LaMn4Ga8 (I4/mmm)

This crystal was derived from LaMn4Al8 (I4/mmm) by replacing Al by Ga.

How was it computed?
PBEsol: plane-wave DFT (GPAW), gave the structure
PET-OMat-S: machine-learned potential, relaxed for itself

Computing times, on virtual CPUs of a shared server
Method | k-points | One run
PBEsol (GPAW) | 6×6×6 | 3.5 min on 8 CPUs
PET-OMat-S | n/a | under 1 s on 1 CPU
One run is the wall time to compute the 13-atom cell from scratch, at fixed geometry with those k-points, plus any analysis of its bands, orbitals and charges, which differs between methods.

The density of states is a broadened average over interpolated bands, and can be 20% or more from the value at the Fermi level itself. The formation energy's elemental references include antiferromagnetic fcc Mn. The spins were started parallel, and another order may lie lower.

Where are the atoms?
The crystal is tetragonal (I4/mmm). Its primitive cell in POSCAR format:
LaMn4Ga8
1.0
-4.4082 4.4082 2.5737
4.4082 -4.4082 2.5737
4.4082 4.4082 -2.5737
Ga Mn La
8 4 1
Direct
0.3388 0 0.3388
0.6612 0 0.6612
0 0.6612 0.6612
0 0.3388 0.3388
0.2698 0.5 0.7698
0.7302 0.5 0.2302
0.5 0.7302 0.2302
0.5 0.2698 0.7698
0 0 0.5
0.5 0.5 0.5
0 0.5 0
0.5 0 0
0 0 0

What is known of its stability?
At 0 K, PET-OMat-S finds no imaginary vibration at the zone centre.

What does the calculation predict?
Property | PBEsol | PET-OMat-S
Formation energy (eV/atom) | −0.272 | −0.266
Spin moment per atom (μB) | 0.68 | n/a
Volume per atom (Å³) | 15.39 | 16.09
Bulk modulus (GPa) | n/a | 75
Density of states within 0.4 eV of E_F (states/eV per atom) | 0.60 | n/a

It has no band gap in PBEsol, and the states at the Fermi level are mainly Mn d.